Relaxed structures: BaScCuS3

In BaScCuS3, one S atom in 18 (6-fold site) was replaced by P or As. All runs used one cell of 36 atoms, in which the atoms and the lattice relaxed.

P substituting for S (6-fold site) in BaScCuS3 (Cmcm), 1 in 18, relaxed in r2SCAN (VASP):
36
Lattice="5.8351 -6.7451 0.0072 -5.8351 -6.7451 0.0072 0 0.0105 -9.8236" pbc="T T T"
Sc 1.945 -6.73 -9.813
S -3.89 -5.015 -9.276
S 0.003 -5.02 -9.27
S 3.887 -5.02 -9.27
S -1.939 -7.569 -7.374
S 1.945 -7.583 -7.36
Cu -3.89 -6.292 -7.361
Cu 0.001 -6.295 -7.356
Cu 3.889 -6.295 -7.356
S -0.006 -0.824 -7.381
Ba -0.006 -10.033 -7.339
Ba -1.939 -3.288 -7.346
Ba 1.945 -3.259 -7.327
S -3.89 -5.015 -5.451
S 0.002 -5.039 -5.445
S 3.888 -5.039 -5.445
Sc -5.798 -6.769 -4.897
Sc -1.982 -6.769 -4.897
Sc 1.945 -6.735 -4.903
P -3.89 -8.505 -4.387
S 0.012 -8.453 -4.356
S 3.878 -8.453 -4.356
Ba -1.942 -10.195 -2.454
Cu -3.89 -7.231 -2.528
Cu -0.004 -7.173 -2.451
Cu 3.894 -7.173 -2.451
Ba -0.003 -3.45 -2.462
S 0.007 -12.646 -2.431
Ba 1.945 -10.187 -2.442
S -1.952 -5.901 -2.438
S 1.945 -5.901 -2.445
S -3.89 -8.431 -0.539
S 0.003 -8.443 -0.528
S 3.887 -8.443 -0.528
Sc 0.001 -13.48 0.013
Sc -1.946 -6.735 0.006

P substituting for S (6-fold site) in BaScCuS3 (Cmcm), 1 in 18, relaxed in PBEsol (VASP):
36
Lattice="5.7566 -6.6413 0.0087 -5.7566 -6.6413 0.0087 0 0.0126 -9.6795" pbc="T T T"
Sc 1.919 -6.624 -9.667
S -3.838 -4.916 -9.144
S 0.002 -4.92 -9.139
S 3.836 -4.92 -9.139
S -1.912 -7.47 -7.262
Cu -3.838 -6.2 -7.252
S -0.007 -0.829 -7.27
Ba -0.005 -9.883 -7.23
S 1.919 -7.483 -7.249
Cu 0.004 -6.199 -7.246
Cu 3.834 -6.199 -7.246
Ba -1.914 -3.241 -7.238
Ba 1.919 -3.212 -7.227
S -3.838 -4.917 -5.363
S 0.003 -4.936 -5.355
S 3.835 -4.936 -5.355
Sc -5.726 -6.659 -4.825
Sc -1.95 -6.659 -4.825
Sc 1.919 -6.63 -4.829
P -3.838 -8.399 -4.336
S 0.009 -8.343 -4.297
S 3.829 -8.343 -4.297
Cu -3.838 -7.108 -2.485
S 0.008 -12.433 -2.394
Ba -1.914 -10.033 -2.413
Ba 1.919 -10.025 -2.404
Cu -0.002 -7.059 -2.412
Cu 3.84 -7.059 -2.412
S -1.927 -5.791 -2.402
S 1.919 -5.789 -2.407
Ba -0.005 -3.392 -2.422
S -3.838 -8.326 -0.528
S 0.003 -8.334 -0.511
S 3.835 -8.334 -0.511
Sc 0.002 -13.274 0.016
Sc -1.921 -6.633 0.007

As substituting for S (6-fold site) in BaScCuS3 (Cmcm), 1 in 18, relaxed in r2SCAN (VASP):
36
Lattice="5.8438 -6.7535 0.0023 -5.8438 -6.7535 0.0023 0 0.0033 -9.8368" pbc="T T T"
S -3.896 -5.028 -9.292
S -0.002 -5.037 -9.29
S 3.898 -5.037 -9.29
Ba -0.004 -10.045 -7.352
S -1.941 -7.581 -7.391
S 1.948 -7.594 -7.373
Cu -3.896 -6.303 -7.374
Cu -0.001 -6.307 -7.372
Cu 3.897 -6.307 -7.372
Ba -1.944 -3.292 -7.354
Ba 1.948 -3.276 -7.407
S -0.007 -0.828 -7.393
S -3.896 -5.029 -5.462
S 0.007 -5.044 -5.464
S 3.889 -5.044 -5.464
Sc -1.952 -6.757 -4.918
Sc 1.948 -6.743 -4.913
Sc 0.004 -0.003 -4.921
As -3.896 -8.593 -4.431
S 0.015 -8.46 -4.363
S 3.881 -8.46 -4.363
Ba 1.948 -10.201 -2.457
Cu -3.896 -7.221 -2.513
Cu -0.002 -7.184 -2.457
Cu 3.898 -7.184 -2.457
S 1.948 -5.908 -2.451
S 0.009 -12.667 -2.445
Ba -1.929 -10.224 -2.425
S -1.957 -5.913 -2.448
Ba -0.019 -3.47 -2.427
S -3.896 -8.441 -0.541
S 0.005 -8.449 -0.53
S 3.89 -8.449 -0.53
Sc 0.004 -13.495 0.005
Sc 1.948 -6.754 0.003
Sc -1.952 -6.741 0.003

As substituting for S (6-fold site) in BaScCuS3 (Cmcm), 1 in 18, relaxed in PBEsol (VASP):
36
Lattice="5.7647 -6.6485 0.0029 -5.7647 -6.6485 0.0029 0 0.0042 -9.6924" pbc="T T T"
S -3.843 -4.929 -9.16
S -0.004 -4.938 -9.16
S 3.847 -4.938 -9.16
S -1.914 -7.482 -7.278
S 1.922 -7.493 -7.263
Cu -3.843 -6.212 -7.265
Cu 0.002 -6.211 -7.262
Cu 3.842 -6.211 -7.262
Ba 1.922 -3.23 -7.314
S -0.008 -0.834 -7.28
Ba -0.003 -9.894 -7.244
Ba -1.919 -3.246 -7.247
S -3.843 -4.93 -5.375
S 0.011 -4.938 -5.375
S 3.832 -4.938 -5.375
Sc -1.919 -6.645 -4.846
Sc 1.922 -6.637 -4.841
Sc 5.763 -6.645 -4.846
As -3.843 -8.486 -4.381
S 0.01 -8.35 -4.304
S 3.833 -8.35 -4.304
Cu -3.843 -7.099 -2.468
S 0.01 -12.452 -2.409
Ba -1.9 -10.062 -2.383
Ba 1.922 -10.037 -2.421
Cu -0.001 -7.068 -2.418
Cu 3.844 -7.068 -2.418
S -1.932 -5.804 -2.412
S 1.922 -5.795 -2.415
Ba -0.022 -3.413 -2.386
S -3.843 -8.337 -0.53
S 0.006 -8.339 -0.514
S 3.837 -8.339 -0.514
Sc 0.006 -13.287 0.006
Sc -1.927 -6.639 0.003
Sc 1.922 -6.649 0.003
